Relaxed structures: Ga2AlN3

One point defect at a time was put into Ga2AlN3: N vacancy (site 4 of 6); Ga vacancy (site 1 of 4); Ga vacancy (site 4 of 4). The perfect cell has 48 atoms. Its lattice was held, and the atoms relaxed.

Ga2AlN3 (Pm), relaxed in HSE06:
{"group": "Pm", "cell": {"a": 5.452, "b": 3.15, "c": 7.713, "beta": 90.04}, "sites": [["Al", "1a", 0.6662, 0, 0.331], ["Al", "1b", 0.5013, 0.5, 0.0026], ["Ga", "1a", 0.3357, 0, 0.6692], ["Ga", "1a", 0.9984, 0, 0], ["Ga", "1b", 0.1677, 0.5, 0.3334], ["Ga", "1b", 0.831, 0.5, 0.664], ["N", "1a", 0.3414, 0, 0.4168], ["N", "1a", 0.6593, 0, 0.0853], ["N", "1a", 0.999, 0, 0.7481], ["N", "1b", 0.1733, 0.5, 0.0812], ["N", "1b", 0.5011, 0.5, 0.7581], ["N", "1b", 0.8257, 0.5, 0.4104]]}

A neutral N vacancy (site 4 of 6) in Ga2AlN3 (Pm), 48-atom cell, spin-polarized, relaxed in HSE06:
47
Lattice="-5.4524 6.3001 -0.0019 -5.4524 -6.3001 -0.0019 -5.4497 0 7.7114" pbc="T T T"
Ga -5.467 -3.179 0.006
Ga -5.465 0 0.002
Ga -5.467 3.179 0.006
N -2.711 -1.558 1.84
N -2.711 1.558 1.84
N -8.156 -1.581 1.867
N -10.892 0 1.933
N -8.156 1.581 1.867
N -5.455 -3.146 1.951
N -5.456 0 1.95
N -5.455 3.146 1.951
Ga -9.067 -3.154 2.542
Ga -9.064 0 2.54
Ga -9.067 3.154 2.542
Ga -6.363 -4.734 2.578
Ga -6.368 -1.572 2.607
Ga -3.621 0 2.551
Ga -6.368 1.572 2.607
Ga -6.363 4.734 2.578
N -9.044 -3.154 4.486
N -11.861 -1.578 4.537
N -9.045 0 4.492
N -3.588 0 4.494
N -11.861 1.578 4.537
N -9.044 3.154 4.486
N -6.406 -1.565 4.576
N -6.406 1.565 4.576
Ga -9.995 -1.577 5.132
Ga -9.995 1.577 5.132
Ga -9.984 -4.729 5.154
Al -7.277 -3.147 5.157
Al -12.724 0 5.154
Al -7.288 0 5.205
Al -7.277 3.147 5.157
Ga -9.984 4.729 5.154
N -12.76 -3.187 7.05
N -12.76 3.187 7.05
N -9.91 -4.703 7.088
N -10 -1.59 7.079
N -12.754 0 7.051
N -10 1.59 7.079
N -9.91 4.703 7.088
Al -13.599 -1.585 7.695
Al -8.219 -1.564 7.67
Ga -5.466 0 7.665
Al -13.599 1.585 7.695
Al -8.219 1.564 7.67

A neutral N vacancy (site 4 of 6) in Ga2AlN3 (Pm), 48-atom cell, spin-polarized, relaxed in PBEsol:
47
Lattice="-5.4568 6.307 -0.0021 -5.4568 -6.307 -0.0021 -5.4539 0 7.7187" pbc="T T T"
Ga -5.466 -3.173 0.005
Ga -5.468 0 0.002
Ga -5.466 3.173 0.005
N -2.711 -1.561 1.847
N -2.711 1.561 1.847
N -8.166 -1.582 1.869
N -10.904 0 1.946
N -5.459 0 1.949
N -8.166 1.582 1.869
N -5.459 -3.149 1.951
N -5.459 3.149 1.951
Ga -9.076 -3.157 2.546
Ga -9.074 0 2.541
Ga -9.076 3.157 2.546
Ga -6.368 -4.736 2.587
Ga -6.373 -1.572 2.604
Ga -3.624 0 2.555
Ga -6.373 1.572 2.604
Ga -6.368 4.736 2.587
N -9.051 -3.159 4.492
N -11.866 -1.581 4.544
N -9.063 0 4.492
N -3.59 0 4.499
N -11.866 1.581 4.544
N -9.051 3.159 4.492
N -6.409 -1.565 4.574
N -6.409 1.565 4.574
Ga -10.001 -1.581 5.136
Ga -10.001 1.581 5.136
Ga -9.993 -4.735 5.153
Al -7.279 -3.15 5.16
Al -12.73 0 5.157
Al -7.305 0 5.185
Al -7.279 3.15 5.16
Ga -9.993 4.735 5.153
N -9.942 -4.724 7.093
N -12.765 -3.174 7.056
N -9.987 -1.582 7.087
N -12.763 0 7.057
N -9.987 1.582 7.087
N -12.765 3.174 7.056
N -9.942 4.724 7.093
Al -13.619 -1.578 7.701
Al -8.198 -1.577 7.68
Ga -5.51 0 7.699
Al -13.619 1.578 7.701
Al -8.198 1.577 7.68

A neutral N vacancy (site 4 of 6) in Ga2AlN3 (Pm), 48-atom cell, spin-polarized, relaxed in r2SCAN:
47
Lattice="-5.4545 6.302 -0.0018 -5.4545 -6.302 -0.0018 -5.4519 0 7.7144" pbc="T T T"
Ga -5.468 -3.178 0.004
Ga -5.467 0 0.001
Ga -5.468 3.178 0.004
N -2.711 -1.559 1.841
N -2.711 1.559 1.841
N -8.159 -1.581 1.868
N -10.895 0 1.938
N -5.457 0 1.95
N -8.159 1.581 1.868
N -5.456 -3.147 1.951
N -5.456 3.147 1.951
Ga -9.071 -3.155 2.544
Ga -9.068 0 2.541
Ga -9.071 3.155 2.544
Ga -6.364 -4.735 2.581
Ga -6.37 -1.572 2.607
Ga -3.622 0 2.555
Ga -6.37 1.572 2.607
Ga -6.364 4.735 2.581
N -9.046 -3.155 4.489
N -11.867 -1.579 4.541
N -9.051 0 4.492
N -3.589 0 4.498
N -11.867 1.579 4.541
N -9.046 3.155 4.489
N -6.409 -1.565 4.577
N -6.409 1.565 4.577
Ga -10 -1.578 5.132
Ga -10 1.578 5.132
Ga -9.989 -4.73 5.155
Al -7.278 -3.148 5.159
Al -12.727 0 5.156
Al -7.294 0 5.202
Al -7.278 3.148 5.159
Ga -9.989 4.73 5.155
N -9.918 -4.708 7.091
N -12.765 -3.183 7.052
N -9.998 -1.589 7.081
N -12.76 0 7.054
N -9.998 1.589 7.081
N -12.765 3.183 7.052
N -9.918 4.708 7.091
Al -13.606 -1.583 7.699
Al -8.214 -1.566 7.673
Ga -5.49 0 7.671
Al -13.606 1.583 7.699
Al -8.214 1.566 7.673

A neutral Ga vacancy (site 1 of 4) in Ga2AlN3 (Pm), 48-atom cell, spin-polarized, relaxed in PBEsol:
47
Lattice="-5.4568 6.307 -0.0021 -5.4568 -6.307 -0.0021 -5.4539 0 7.7187" pbc="T T T"
Ga -5.479 -3.174 0.009
Ga -5.458 0 -0.001
Ga -5.479 3.174 0.009
N -5.462 -3.152 1.944
N -8.168 -1.575 1.87
N -2.728 -1.586 1.873
N -5.455 0 1.94
N -8.168 1.575 1.87
N -2.728 1.586 1.873
N -5.462 3.152 1.944
N -10.919 0 2.13
Ga -9.066 0 2.534
Ga -3.618 0 2.548
Ga -6.391 -4.713 2.587
Ga -9.084 -3.144 2.551
Ga -6.369 -1.574 2.592
Ga -6.369 1.574 2.592
Ga -9.084 3.144 2.551
Ga -6.391 4.713 2.587
N -9.052 -3.146 4.493
N -6.403 -1.576 4.54
N -9.056 0 4.497
N -3.591 0 4.491
N -6.403 1.576 4.54
N -9.052 3.146 4.493
N -11.868 -1.584 4.554
N -11.868 1.584 4.554
Ga -10.004 -4.743 5.131
Ga -10.002 -1.577 5.144
Ga -10.002 1.577 5.144
Ga -10.004 4.743 5.131
Al -7.279 -3.146 5.165
Al -12.732 0 5.156
Al -7.262 0 5.153
Al -7.279 3.146 5.165
N -9.876 -4.592 7.026
N -7.51 0 6.995
N -9.876 4.592 7.026
N -12.763 -3.153 7.061
N -9.978 -1.583 7.091
N -12.754 0 7.057
N -9.978 1.583 7.091
N -12.763 3.153 7.061
Al -13.607 -1.563 7.707
Al -8.176 -1.591 7.707
Al -13.607 1.563 7.707
Al -8.176 1.591 7.707

A neutral Ga vacancy (site 1 of 4) in Ga2AlN3 (Pm), 48-atom cell, spin-polarized, relaxed in r2SCAN:
47
Lattice="-5.4545 6.302 -0.0018 -5.4545 -6.302 -0.0018 -5.4519 0 7.7144" pbc="T T T"
Ga -5.482 -3.163 0.009
Ga -5.482 3.163 0.009
N -5.461 -3.149 1.943
N -8.164 -1.574 1.864
N -2.728 -1.585 1.868
N -5.453 0 1.94
N -8.164 1.574 1.864
N -2.728 1.585 1.868
N -5.461 3.149 1.943
N -10.915 0 2.14
Ga -9.081 -3.141 2.55
Ga -9.054 0 2.537
Ga -3.616 0 2.545
Ga -9.081 3.141 2.55
Ga -6.394 -4.703 2.588
Ga -6.367 -1.572 2.592
Ga -6.367 1.572 2.592
Ga -6.394 4.703 2.588
N -9.046 -3.145 4.491
N -6.405 -1.575 4.541
N -9.047 0 4.493
N -3.587 0 4.489
N -6.405 1.575 4.541
N -9.046 3.145 4.491
N -11.866 -1.582 4.553
N -11.866 1.582 4.553
Ga -10.002 -4.739 5.121
Ga -9.996 -1.575 5.142
Ga -9.996 1.575 5.142
Ga -10.002 4.739 5.121
Al -7.278 -3.146 5.163
Al -12.727 0 5.155
Al -7.261 0 5.155
Al -7.278 3.146 5.163
N -9.87 -4.585 7.021
N -7.494 0 6.997
N -9.87 4.585 7.021
N -12.764 -3.15 7.056
N -9.971 -1.584 7.088
N -12.751 0 7.053
N -9.971 1.584 7.088
N -12.764 3.15 7.056
Al -13.597 -1.56 7.704
Al -8.172 -1.588 7.702
Ga -10.903 0 7.711
Al -13.597 1.56 7.704
Al -8.172 1.588 7.702

A neutral Ga vacancy (site 4 of 4) in Ga2AlN3 (Pm), 48-atom cell, spin-polarized, relaxed in HSE06:
47
Lattice="-5.4524 6.3001 -0.0019 -5.4524 -6.3001 -0.0019 -5.4497 0 7.7114" pbc="T T T"
Ga -5.463 -3.151 0.002
Ga -0.01 0.001 0.003
N -8.339 1.575 1.802
N -5.458 -3.144 1.947
N -8.174 -1.58 1.869
N -2.721 -1.57 1.871
N -5.378 -0.136 1.877
N -10.911 -0.006 1.945
N -2.707 1.575 1.863
N -5.378 3.286 1.877
Ga -6.361 -4.725 2.59
Ga -9.057 -3.172 2.564
Ga -6.394 -1.575 2.609
Ga -9.067 -0.019 2.568
Ga -3.604 0.022 2.565
Ga -9.067 3.169 2.568
Ga -6.394 4.725 2.609
N -9.036 -3.153 4.497
N -11.855 -1.571 4.549
N -9.046 -0.009 4.501
N -3.583 0.003 4.499
N -11.849 1.575 4.543
N -9.046 3.159 4.501
N -6.403 -1.579 4.551
N -6.401 1.575 4.711
Ga -9.99 -4.725 5.122
Ga -9.991 -1.583 5.138
Ga -9.981 1.575 5.129
Ga -9.991 4.734 5.138
Al -7.269 -3.152 5.155
Al -12.721 0.002 5.153
Al -7.277 -0.011 5.155
Al -7.277 3.161 5.155
N -12.76 -0.001 7.042
N -12.76 3.151 7.042
N -9.957 -4.725 7.085
N -12.764 -3.142 7.06
N -9.959 -1.579 7.079
N -7.312 -0.008 7.062
N -9.953 1.575 7.071
N -9.959 4.729 7.079
Al -13.625 -1.573 7.694
Al -8.173 -1.577 7.696
Ga -10.918 0.014 7.68
Al -13.609 1.575 7.657
Al -8.164 1.575 7.686
Ga -10.918 3.136 7.68

A neutral Ga vacancy (site 4 of 4) in Ga2AlN3 (Pm), 48-atom cell, spin-polarized, relaxed in PBEsol:
47
Lattice="-5.4568 6.307 -0.0021 -5.4568 -6.307 -0.0021 -5.4539 0 7.7187" pbc="T T T"
Ga -5.468 -3.153 0
Ga -0.011 0 0.002
N -8.338 1.577 1.808
N -5.463 -3.15 1.946
N -8.179 -1.581 1.874
N -2.723 -1.573 1.876
N -5.39 -0.124 1.88
N -10.92 -0.004 1.944
N -2.713 1.577 1.869
N -5.39 3.277 1.88
Ga -6.372 -4.73 2.594
Ga -9.08 -3.173 2.562
Ga -6.391 -1.564 2.606
Ga -9.068 -0.006 2.566
Ga -3.623 0.019 2.564
Ga -9.068 3.16 2.566
Ga -6.391 4.717 2.606
N -9.044 -3.156 4.5
N -11.862 -1.572 4.548
N -6.406 -1.582 4.55
N -9.054 -0.008 4.503
N -3.588 0.003 4.503
N -11.856 1.577 4.544
N -9.054 3.162 4.503
N -6.402 1.577 4.738
Ga -9.997 -4.73 5.123
Ga -10 -1.584 5.137
Ga -9.99 1.577 5.133
Ga -10 4.737 5.137
Al -7.271 -3.156 5.157
Al -12.728 0.002 5.155
Al -7.281 -0.014 5.16
Al -7.281 3.168 5.16
N -12.768 -0.002 7.048
N -12.768 3.155 7.048
N -9.967 -4.73 7.092
N -12.773 -3.145 7.07
N -9.967 -1.583 7.082
N -7.317 -0.009 7.072
N -9.962 1.577 7.076
N -9.967 4.736 7.082
Al -13.635 -1.571 7.702
Al -8.179 -1.583 7.704
Ga -10.926 0.014 7.7
Al -13.613 1.577 7.676
Al -8.172 1.577 7.695
Ga -10.926 3.14 7.7

A neutral Ga vacancy (site 4 of 4) in Ga2AlN3 (Pm), 48-atom cell, spin-polarized, relaxed in r2SCAN:
47
Lattice="-5.4545 6.302 -0.0018 -5.4545 -6.302 -0.0018 -5.4519 0 7.7144" pbc="T T T"
Ga -5.465 -3.152 0.001
Ga -0.011 0.001 0.002
N -8.337 1.575 1.805
N -5.46 -3.146 1.947
N -8.177 -1.581 1.869
N -2.723 -1.57 1.871
N -5.384 -0.131 1.878
N -10.915 -0.005 1.945
N -2.71 1.575 1.864
N -5.384 3.282 1.878
Ga -6.366 -4.726 2.592
Ga -9.068 -3.172 2.564
Ga -6.394 -1.57 2.608
Ga -9.066 -0.013 2.567
Ga -3.613 0.021 2.565
Ga -9.066 3.164 2.567
Ga -6.394 4.721 2.608
N -9.039 -3.154 4.499
N -11.861 -1.571 4.549
N -9.048 -0.008 4.503
N -3.584 0.003 4.501
N -11.855 1.575 4.545
N -9.048 3.159 4.503
N -6.406 -1.58 4.551
N -6.402 1.575 4.726
Ga -9.993 -4.726 5.122
Ga -9.996 -1.583 5.137
Ga -9.986 1.575 5.13
Ga -9.996 4.734 5.137
Al -7.27 -3.153 5.156
Al -12.724 0.002 5.154
Al -7.279 -0.014 5.157
Al -7.279 3.165 5.157
N -12.766 -0.001 7.044
N -12.766 3.152 7.044
N -9.959 -4.726 7.088
N -12.77 -3.143 7.063
N -9.962 -1.58 7.081
N -7.315 -0.008 7.065
N -9.956 1.575 7.074
N -9.962 4.731 7.081
Al -13.63 -1.572 7.697
Al -8.175 -1.579 7.699
Ga -10.923 0.014 7.688
Al -13.61 1.575 7.667
Al -8.168 1.575 7.69
Ga -10.923 3.137 7.688
